Relaxed structures: AcZnAsO

Films of AcZnAsO with (100) faces were cut to different thicknesses. Each has the bulk's composition, and bare surfaces. Indices refer to the conventional cell of the ordered crystal (P4/nmm). The in-plane lattice was held at the bulk's, and all atoms relaxed.

The (100) surface of AcZnAsO (P4/nmm), 4.1 Å film, relaxed in HSE06 (VASP):
8
Lattice="4.1823 0 0 0 9.3437 0 0 0 15.0725" pbc="T T F"
As 0 1.214 6.176
Zn 2.091 0.01 6.651
O 2.091 5.172 6.654
Ac 0 6.165 7.206
Ac 2.091 3.178 7.866
O 0 4.172 8.418
Zn 0 9.334 8.422
As 2.091 8.13 8.897

The (100) surface of AcZnAsO (P4/nmm), 4.1 Å film, relaxed in PBEsol (VASP):
8
Lattice="4.1451 0 0 0 9.1637 0 0 0 15.0725" pbc="T T F"
As 0 1.206 6.153
O 2.073 5.046 6.639
Zn 2.073 0 6.681
Ac 0 6.065 7.154
Ac 2.073 3.099 7.919
Zn 0 0 8.391
O 0 4.117 8.433
As 2.073 7.958 8.919

The (100) surface of AcZnAsO (P4/nmm), 4.1 Å film, relaxed in r2SCAN (VASP):
8
Lattice="4.1813 0 0 0 9.333 0 0 0 15.0725" pbc="T T F"
As 0 1.217 6.176
O 2.091 5.137 6.638
Zn 2.091 0.026 6.679
Ac 0 6.159 7.157
Ac 2.091 3.174 7.916
O 0 4.196 8.435
Zn 0 9.307 8.393
As 2.091 8.116 8.897

The (100) surface of AcZnAsO (P4/nmm), 6.2 Å film, relaxed in HSE06 (VASP):
12
Lattice="4.1823 0 0 0 9.3437 0 0 0 17.1451" pbc="T T F"
As 0 1.318 6.333
O 2.091 4.86 6.573
Ac 0 5.907 6.61
Zn 2.091 0.174 6.726
Zn 0 0.101 8.573
Ac 2.091 3.33 8.573
O 0 4.61 8.573
As 2.091 7.681 8.573
Zn 2.091 0.174 10.419
Ac 0 5.907 10.535
O 2.091 4.86 10.573
As 0 1.318 10.812

The (100) surface of AcZnAsO (P4/nmm), 6.2 Å film, relaxed in PBEsol (VASP):
12
Lattice="4.1451 0 0 0 9.1637 0 0 0 17.1451" pbc="T T F"
As 0 1.299 6.331
O 2.073 4.754 6.578
Ac 0 5.827 6.612
Zn 2.073 0.152 6.773
Zn 0 0.118 8.573
Ac 2.073 3.246 8.573
O 0 4.534 8.573
As 2.073 7.501 8.573
Zn 2.073 0.152 10.372
Ac 0 5.827 10.533
O 2.073 4.754 10.567
As 0 1.299 10.814

The (100) surface of AcZnAsO (P4/nmm), 6.2 Å film, relaxed in r2SCAN (VASP):
12
Lattice="4.1813 0 0 0 9.333 0 0 0 17.1451" pbc="T T F"
As 0 1.297 6.334
O 2.091 4.85 6.565
Ac 0 5.919 6.598
Zn 2.091 0.168 6.759
Zn 0 0.111 8.573
Ac 2.091 3.321 8.573
O 0 4.616 8.573
As 2.091 7.673 8.573
Zn 2.091 0.168 10.386
Ac 0 5.919 10.547
O 2.091 4.85 10.581
As 0 1.297 10.811
